Relaxed structures: LuNi2

In LuNi2, every Ni atom was replaced by Al or Rh. Each began in the structure of LuNi2, and the atoms and the lattice relaxed within its symmetry.

LuNi2 (Fd-3m), relaxed in PBEsol (VASP):
{"group": "Fd-3m", "origin": 2, "cell": {"a": 6.971}, "sites": [["Lu", "8a", 0.125, 0.125, 0.125], ["Ni", "16d", 0, 0, 0.5]]}

LuNi2 (Fd-3m), relaxed in LDA (GPAW):
{"group": "Fd-3m", "origin": 2, "cell": {"a": 6.876}, "sites": [["Lu", "8a", 0.125, 0.125, 0.125], ["Ni", "16d", 0, 0, 0.5]]}

LuAl2 (Fd-3m), relaxed in PBEsol (VASP):
{"group": "Fd-3m", "origin": 2, "cell": {"a": 7.679}, "sites": [["Al", "16d", 0, 0, 0.5], ["Lu", "8a", 0.125, 0.125, 0.125]]}

LuAl2 (Fd-3m), relaxed in LDA (GPAW):
{"group": "Fd-3m", "origin": 2, "cell": {"a": 7.594}, "sites": [["Al", "16d", 0, 0, 0.5], ["Lu", "8a", 0.125, 0.125, 0.125]]}

LuRh2 (Fd-3m), relaxed in PBEsol (VASP):
{"group": "Fd-3m", "origin": 2, "cell": {"a": 7.373}, "sites": [["Lu", "8a", 0.125, 0.125, 0.125], ["Rh", "16d", 0, 0, 0.5]]}

LuRh2 (Fd-3m), relaxed in LDA (GPAW):
{"group": "Fd-3m", "origin": 2, "cell": {"a": 7.314}, "sites": [["Lu", "8a", 0.125, 0.125, 0.125], ["Rh", "16d", 0, 0, 0.5]]}

LuRh2 (Fd-3m), held on the lattice of LuNi2, relaxed in PBEsol (VASP):
{"group": "Fd-3m", "origin": 2, "cell": {"a": 6.971}, "sites": [["Lu", "8a", 0.125, 0.125, 0.125], ["Rh", "16d", 0, 0, 0.5]]}

LuRh2 (Fd-3m), held on the lattice of LuNi2, relaxed in LDA (GPAW):
{"group": "Fd-3m", "origin": 2, "cell": {"a": 6.876}, "sites": [["Lu", "8a", 0.125, 0.125, 0.125], ["Rh", "16d", 0, 0, 0.5]]}
